Li2SrMgAsPO8 (P3)

This crystal was derived from Li2BaMgP2O8 (P-3) by replacing 50% of the P by As in an ordered pattern, then replacing Ba by Sr.

Method
The geometry is from PBEsol (VASP, 520 eV cutoff) under symmetry constraints. Values from the machine-learned potential MACE-MPA-0 follow a separate relaxation.

Computing times, on virtual CPUs of a shared server
Method | k-points | One run
PBEsol (VASP) | 6×6×4 | 2.8 min on 2 CPUs
MACE-MPA-0 | n/a | under 1 s on 1 CPU
One run is the wall time to compute the 14-atom cell from scratch, at fixed geometry with those k-points, plus any analysis of its bands, orbitals and charges, which differs between methods.

The formation energy's elemental references include orthorhombic P.

Structure
The crystal is trigonal (P3). Its primitive cell in POSCAR format:
Li2SrMgAsPO8
1.0
5.073 0 0
-2.5365 4.3933 0
0 0 7.0014
Li O Mg As P Sr
2 8 1 1 1 1
Direct
0.6667 0.3333 0.2325
0.3333 0.6667 0.757
0.6667 0.3333 0.5025
0.3333 0.6667 0.4802
0.3277 0.2946 0.8174
0.9669 0.6723 0.8174
0.7054 0.0331 0.8174
0.6451 0.7131 0.1894
0.068 0.3549 0.1894
0.2869 0.932 0.1894
0 0 0.0069
0.6667 0.3333 0.7445
0.3333 0.6667 0.26
0 0 0.4961

Li has 4 O at 1.89 to 2.01 Å; Mg has 6 O at 2.07 to 2.09 Å; As has 4 O at 1.69 to 1.71 Å.

Stability
At 0 K, MACE-MPA-0 finds no imaginary vibration in a supercell of 56 atoms.

Properties
Property | PBEsol | MACE-MPA-0
Band gap (eV) | 4.35 | n/a
Formation energy (eV/atom) | −2.431 | −2.487
Volume per atom (Å³) | 11.15 | 11.60
Bulk modulus (GPa) | n/a | 87
Harmonic-mean electron mass (m_e) | 0.592 | n/a

In PBEsol the gap is nearly direct; the valence edge is mainly O p.